Relaxed structures: AuCu3

In AuCu3, one Cu atom in 24 was replaced by Li, Mn or Fe. All runs used one cell of 32 atoms, in which the atoms and the lattice relaxed.

Li substituting for Cu in AuCu3 (Pm-3m), 1 in 24, relaxed in r2SCAN:
{"group": "P4/mmm", "cell": {"a": 7.475, "c": 7.475}, "sites": [["Au", "4j", 0.2474, 0.2474, 0], ["Au", "4k", 0.2504, 0.2504, 0.5], ["Cu", "1b", 0, 0, 0.5], ["Cu", "1c", 0.5, 0.5, 0], ["Cu", "1d", 0.5, 0.5, 0.5], ["Cu", "2e", 0, 0.5, 0.5], ["Cu", "2f", 0, 0.5, 0], ["Cu", "8s", 0, 0.2539, 0.252], ["Cu", "8t", 0.2517, 0.5, 0.2488], ["Li", "1a", 0, 0, 0]]}

Li substituting for Cu in AuCu3 (Pm-3m), 1 in 24, relaxed in PBEsol:
{"group": "P4/mmm", "cell": {"a": 7.435, "c": 7.427}, "sites": [["Au", "4j", 0.2477, 0.2477, 0], ["Au", "4k", 0.2504, 0.2504, 0.5], ["Cu", "1b", 0, 0, 0.5], ["Cu", "1c", 0.5, 0.5, 0], ["Cu", "1d", 0.5, 0.5, 0.5], ["Cu", "2e", 0, 0.5, 0.5], ["Cu", "2f", 0, 0.5, 0], ["Cu", "8s", 0, 0.2531, 0.2518], ["Cu", "8t", 0.2514, 0.5, 0.2489], ["Li", "1a", 0, 0, 0]]}

Li substituting for Cu in AuCu3 (Pm-3m), 1 in 24, relaxed in HISS:
{"group": "P4/mmm", "cell": {"a": 7.544, "c": 7.55}, "sites": [["Au", "4j", 0.2479, 0.2479, 0], ["Au", "4k", 0.2502, 0.2502, 0.5], ["Cu", "1b", 0, 0, 0.5], ["Cu", "1c", 0.5, 0.5, 0], ["Cu", "1d", 0.5, 0.5, 0.5], ["Cu", "2e", 0, 0.5, 0.5], ["Cu", "2f", 0, 0.5, 0], ["Cu", "8s", 0, 0.2535, 0.2517], ["Cu", "8t", 0.2517, 0.5, 0.2493], ["Li", "1a", 0, 0, 0]]}

Li substituting for Cu in AuCu3 (Pm-3m), 1 in 24, relaxed in HSE06:
{"group": "P4/mmm", "cell": {"a": 7.549, "c": 7.555}, "sites": [["Au", "4j", 0.2478, 0.2478, 0], ["Au", "4k", 0.2502, 0.2502, 0.5], ["Cu", "1b", 0, 0, 0.5], ["Cu", "1c", 0.5, 0.5, 0], ["Cu", "1d", 0.5, 0.5, 0.5], ["Cu", "2e", 0, 0.5, 0.5], ["Cu", "2f", 0, 0.5, 0], ["Cu", "8s", 0, 0.2532, 0.2516], ["Cu", "8t", 0.2516, 0.5, 0.2492], ["Li", "1a", 0, 0, 0]]}

Mn substituting for Cu in AuCu3 (Pm-3m), 1 in 24, spin-polarized, relaxed in r2SCAN:
{"group": "P4/mmm", "cell": {"a": 7.5, "c": 7.484}, "sites": [["Au", "4j", 0.2517, 0.2517, 0], ["Au", "4k", 0.2505, 0.2505, 0.5], ["Cu", "1b", 0, 0, 0.5], ["Cu", "1c", 0.5, 0.5, 0], ["Cu", "1d", 0.5, 0.5, 0.5], ["Cu", "2e", 0, 0.5, 0.5], ["Cu", "2f", 0, 0.5, 0], ["Cu", "8s", 0, 0.2532, 0.2522], ["Cu", "8t", 0.2512, 0.5, 0.2506], ["Mn", "1a", 0, 0, 0]]}

Mn substituting for Cu in AuCu3 (Pm-3m), 1 in 24, spin-polarized, relaxed in PBEsol:
{"group": "P4/mmm", "cell": {"a": 7.449, "c": 7.435}, "sites": [["Au", "4j", 0.2512, 0.2512, 0], ["Au", "4k", 0.2505, 0.2505, 0.5], ["Cu", "1b", 0, 0, 0.5], ["Cu", "1c", 0.5, 0.5, 0], ["Cu", "1d", 0.5, 0.5, 0.5], ["Cu", "2e", 0, 0.5, 0.5], ["Cu", "2f", 0, 0.5, 0], ["Cu", "8s", 0, 0.2513, 0.2512], ["Cu", "8t", 0.2507, 0.5, 0.2503], ["Mn", "1a", 0, 0, 0]]}

Mn substituting for Cu in AuCu3 (Pm-3m), 1 in 24, spin-polarized, relaxed in HISS:
{"group": "P4/mmm", "cell": {"a": 7.576, "c": 7.56}, "sites": [["Au", "4j", 0.2525, 0.2525, 0], ["Au", "4k", 0.2507, 0.2507, 0.5], ["Cu", "1b", 0, 0, 0.5], ["Cu", "1c", 0.5, 0.5, 0], ["Cu", "1d", 0.5, 0.5, 0.5], ["Cu", "2e", 0, 0.5, 0.5], ["Cu", "2f", 0, 0.5, 0], ["Cu", "8s", 0, 0.2546, 0.253], ["Cu", "8t", 0.2514, 0.5, 0.251], ["Mn", "1a", 0, 0, 0]]}

Mn substituting for Cu in AuCu3 (Pm-3m), 1 in 24, spin-polarized, relaxed in HSE06:
{"group": "P4/mmm", "cell": {"a": 7.58, "c": 7.565}, "sites": [["Au", "4j", 0.2521, 0.2521, 0], ["Au", "4k", 0.2506, 0.2506, 0.5], ["Cu", "1b", 0, 0, 0.5], ["Cu", "1c", 0.5, 0.5, 0], ["Cu", "1d", 0.5, 0.5, 0.5], ["Cu", "2e", 0, 0.5, 0.5], ["Cu", "2f", 0, 0.5, 0], ["Cu", "8s", 0, 0.254, 0.2527], ["Cu", "8t", 0.2514, 0.5, 0.2509], ["Mn", "1a", 0, 0, 0]]}

Fe substituting for Cu in AuCu3 (Pm-3m), 1 in 24, spin-polarized, relaxed in r2SCAN:
{"group": "P4/mmm", "cell": {"a": 7.478, "c": 7.489}, "sites": [["Au", "4j", 0.2494, 0.2494, 0], ["Au", "4k", 0.2513, 0.2513, 0.5], ["Cu", "1b", 0, 0, 0.5], ["Cu", "1c", 0.5, 0.5, 0], ["Cu", "1d", 0.5, 0.5, 0.5], ["Cu", "2e", 0, 0.5, 0.5], ["Cu", "2f", 0, 0.5, 0], ["Cu", "8s", 0, 0.2507, 0.2526], ["Cu", "8t", 0.2504, 0.5, 0.2492], ["Fe", "1a", 0, 0, 0]]}

Fe substituting for Cu in AuCu3 (Pm-3m), 1 in 24, spin-polarized, relaxed in PBEsol:
{"group": "P4/mmm", "cell": {"a": 7.438, "c": 7.422}, "sites": [["Au", "4j", 0.2499, 0.2499, 0], ["Au", "4k", 0.2506, 0.2506, 0.5], ["Cu", "1b", 0, 0, 0.5], ["Cu", "1c", 0.5, 0.5, 0], ["Cu", "1d", 0.5, 0.5, 0.5], ["Cu", "2e", 0, 0.5, 0.5], ["Cu", "2f", 0, 0.5, 0], ["Cu", "8s", 0, 0.2488, 0.2505], ["Cu", "8t", 0.25, 0.5, 0.2495], ["Fe", "1a", 0, 0, 0]]}

Fe substituting for Cu in AuCu3 (Pm-3m), 1 in 24, spin-polarized, relaxed in HISS:
{"group": "P4/mmm", "cell": {"a": 7.564, "c": 7.558}, "sites": [["Au", "4j", 0.2507, 0.2507, 0], ["Au", "4k", 0.2515, 0.2515, 0.5], ["Cu", "1b", 0, 0, 0.5], ["Cu", "1c", 0.5, 0.5, 0], ["Cu", "1d", 0.5, 0.5, 0.5], ["Cu", "2e", 0, 0.5, 0.5], ["Cu", "2f", 0, 0.5, 0], ["Cu", "8s", 0, 0.2518, 0.2533], ["Cu", "8t", 0.2504, 0.5, 0.2498], ["Fe", "1a", 0, 0, 0]]}

Fe substituting for Cu in AuCu3 (Pm-3m), 1 in 24, spin-polarized, relaxed in HSE06:
{"group": "P4/mmm", "cell": {"a": 7.552, "c": 7.577}, "sites": [["Au", "4j", 0.2492, 0.2492, 0], ["Au", "4k", 0.2513, 0.2513, 0.5], ["Cu", "1b", 0, 0, 0.5], ["Cu", "1c", 0.5, 0.5, 0], ["Cu", "1d", 0.5, 0.5, 0.5], ["Cu", "2e", 0, 0.5, 0.5], ["Cu", "2f", 0, 0.5, 0], ["Cu", "8s", 0, 0.252, 0.2531], ["Cu", "8t", 0.251, 0.5, 0.2491], ["Fe", "1a", 0, 0, 0]]}
